Relaxed structures: WO2

The outermost plane of O on both faces of a (100) film of WO2 was replaced by S or Se. The film has 12 atoms in its cell. They relaxed, at the in-plane lattice that an earlier step gave it.

A (100) film of WO2, about 10 Å thick, relaxed in PBE (GPAW):
12
Lattice="4.9922 0 0 0 2.7024 0 0 0 22.6866" pbc="T T F"
O 4.566 1.351 6.302
W 4.826 0 7.682
O 1.079 1.351 8.495
O 3.475 0 8.988
W 2.338 1.351 10.111
O 1.188 0 11.144
O 3.685 1.351 11.542
W 4.834 0 12.575
O 0.979 1.351 13.699
O 3.575 0 14.192
W 2.33 1.351 15.005
O 2.07 0 16.384

A (100) film of WO2, about 10 Å thick, with S for the outermost O, relaxed in PBE (GPAW):
12
Lattice="4.9922 0 0 0 2.7024 0 0 0 23.0768" pbc="T T F"
S 4.585 1.351 6.039
W 4.823 0 7.869
O 1.084 1.351 8.726
O 3.456 0 9.19
W 2.339 1.351 10.301
O 1.186 0 11.338
O 3.682 1.351 11.739
W 4.835 0 12.776
O 0.96 1.351 13.887
O 3.58 0 14.351
W 2.327 1.351 15.208
S 2.089 0 17.037

A (100) film of WO2, about 10 Å thick, with Se for the outermost O, relaxed in PBE (GPAW):
12
Lattice="4.9922 0 0 0 2.7024 0 0 0 23.0768" pbc="T T F"
Se 4.579 1.351 5.731
W 4.828 0 7.838
O 1.002 1.351 8.813
O 3.45 0 9.155
W 2.361 1.351 10.296
O 1.252 0 11.37
O 3.748 1.351 11.707
W 4.858 0 12.78
O 0.954 1.351 13.922
O 3.498 0 14.264
W 2.332 1.351 15.239
Se 2.083 0 17.346
